Relaxed structures: ZrTi3O8

Biaxial strain was applied to ZrTi3O8 in the (010) plane. Positive strain is tensile. Indices refer to the conventional cell of the ordered crystal (C222). On the tetragonal axes of the simpler crystal in which Ti and Zr aren't told apart, (010) is of the type {001}. The atoms and the rest of the lattice relaxed, so that the only stress is the imposed one.

ZrTi3O8 (C222), -1.5% biaxial strain in the (010) plane, relaxed in PBE (ABINIT):
{"group": "C222", "cell": {"a": 5.362, "b": 10.252, "c": 5.37}, "sites": [["O", "4g", 0, 0.2063, 0], ["O", "4h", 0, 0.2908, 0.5], ["O", "8l", 0.2415, 0.0533, 0.7607], ["Ti", "2a", 0, 0, 0], ["Ti", "4k", 0.25, 0.25, 0.7552], ["Zr", "2c", 0, 0.5, 0.5]]}

ZrTi3O8 (C222), +1.5% biaxial strain in the (010) plane, relaxed in PBE (ABINIT):
{"group": "C222", "cell": {"a": 5.525, "b": 9.827, "c": 5.533}, "sites": [["O", "4g", 0, 0.2096, 0], ["O", "4h", 0, 0.2848, 0.5], ["O", "8l", 0.2426, 0.0482, 0.7605], ["Ti", "2a", 0, 0, 0], ["Ti", "4k", 0.25, 0.25, 0.756], ["Zr", "2c", 0, 0.5, 0.5]]}

ZrTi3O8 (C222), +3% biaxial strain in the (010) plane, relaxed in PBE (ABINIT):
{"group": "C222", "cell": {"a": 5.606, "b": 9.649, "c": 5.615}, "sites": [["O", "4g", 0, 0.2109, 0], ["O", "4h", 0, 0.2823, 0.5], ["O", "8l", 0.2431, 0.046, 0.7604], ["Ti", "2a", 0, 0, 0], ["Ti", "4k", 0.25, 0.25, 0.7563], ["Zr", "2c", 0, 0.5, 0.5]]}

ZrTi3O8 (C222), +3% biaxial strain in the (010) plane, other dimensions held, relaxed in PBE (ABINIT):
{"group": "C222", "cell": {"a": 5.606, "b": 10.028, "c": 5.615}, "sites": [["O", "4g", 0, 0.2073, 0], ["O", "4h", 0, 0.288, 0.5], ["O", "8l", 0.2425, 0.0504, 0.7606], ["Ti", "2a", 0, 0, 0], ["Ti", "4k", 0.25, 0.25, 0.7563], ["Zr", "2c", 0, 0.5, 0.5]]}
